Mg2Al2O5 (P63/mmc)

This crystal was modelled from Mg2Sc2O5 (P63mc; itself made from Zn2In2O5 by substitution) by replacing Sc by In, then replacing In by Al.

Method
The geometry is from r2SCAN (VASP, 520 eV cutoff) under symmetry constraints. Single-point runs followed with the hybrid HSE06 (VASP). Values from PBEsol (VASP) and the machine-learned potential MACE-MPA-0 follow a separate relaxation.

Computing times, on virtual CPUs of a shared Intel Xeon server
Method | k-points | One run
r2SCAN (VASP) | 7×7×1 | 2.6 min on 1 CPU
PBEsol (VASP) | 7×7×1 | 52 s on 1 CPU
SCAN (VASP) | 7×7×1 | 13 min on 1 CPU
TASK (VASP) | 7×7×1 | 1.7 min on 1 CPU
RS-DDH (VASP) | 4×4×1 | 5.2 min on 2 CPUs
HSE06 (VASP) | 5×5×1 | 6.4 min on 6 CPUs
HSE06+BSE (VASP) | 9×9×1 | 8.6 min on 16 CPUs
MACE-MPA-0 | n/a | under 1 s on 1 CPU
One run is the wall time to compute the 18-atom cell from scratch, at fixed geometry with those k-points, plus any analysis of its bands, orbitals and charges, which differs between methods. One run of RS-DDH (VASP) leaves out the run for its permittivity. Semilocal runs correct the energies, forces and stresses of HSE06 (VASP) for a coarse k-mesh, and a single run's time leaves them out. The time of a method with +BSE in its name includes its semilocal bands and screening, but not the run whose gap it borrows.

Optical values are for the mean permittivity over polarisations, from direct transitions, broadened by 0.1 eV or more, and lack excitons, local fields and phonons. They have a k-mesh of their own, which can leave them a few per cent off. For HSE06 they come from the transitions of r2SCAN, all moved by the difference between the direct gaps, which can jump by a few tenths of an eV where that gap changes its k-point or its bands. The onset of absorption is not the band gap. In tests on known crystals, it was typically 23% too low in PBEsol and 8% too low in r2SCAN, but 9% too high with the hybrid HSE06. They have a k-mesh of their own (12×12×2), which can leave them a few per cent off. In tests on transparent crystals, the index at 589 nm was typically 11% too high in PBEsol and 6% too high in r2SCAN, and 3 or 4% off with the hybrid HSE06. The HSE06 k-mesh is coarse, which can put its gap about 0.05 eV off.

Structure
{"space_group": "P63/mmc (No. 194)", "abc_angstrom": [3.11, 3.11, 21.752], "angles": [90, 90, 120], "sites": [["O", "4f", 0.6667, 0.3333, 0.1631], ["O", "4f", 0.3333, 0.6667, 0.0424], ["O", "2c", 0.3333, 0.6667, 0.25], ["Mg", "4f", 0.3333, 0.6667, 0.1332], ["Al", "2a", 0, 0, 0], ["Al", "2d", 0.6667, 0.3333, 0.25]]}

Mg has 4 O at 1.91 to 1.97 Å.

Properties
Property | Method and value
Band gap (eV) | r2SCAN gives 4.46, HSE06 gives 5.41, PBEsol gives 3.54
Formation energy (eV/atom) | r2SCAN gives −3.089, PBEsol gives −2.871, MACE-MPA-0 gives −2.907
Volume per atom (Å³) | r2SCAN gives 10.12, PBEsol gives 10.23, MACE-MPA-0 gives 10.52
Onset of strong absorption (10 per μm), in eV | HSE06 gives 6.19
Reflectance at 589 nm (%) | r2SCAN gives 6.9, HSE06 gives 6.2, PBEsol gives 8.7
Refractive index at 589 nm | r2SCAN gives 1.72, HSE06 gives 1.67, PBEsol gives 1.83

In r2SCAN the gap is indirect; the valence edge is mainly O p; the conduction edge is mainly O s and Al s. Excitons were added by the Bethe-Salpeter equation (HSE06+BSE, in VASP), on r2SCAN bands moved rigidly to the gap of HSE06. The equation's k-mesh and limited bands can put its refractive index 5% off, or 10% near the absorption edge. HSE06's gap is often 1 to 3 eV too narrow in a wide-gap crystal, and about 1 eV in a thin film, which puts the excitons too low by as much, and an index up to 15% too high. In HSE06+BSE, the mean refractive index at 589 nm is 1.78.

Stability
At 0 K, PBEsol finds no imaginary vibration at the zone centre.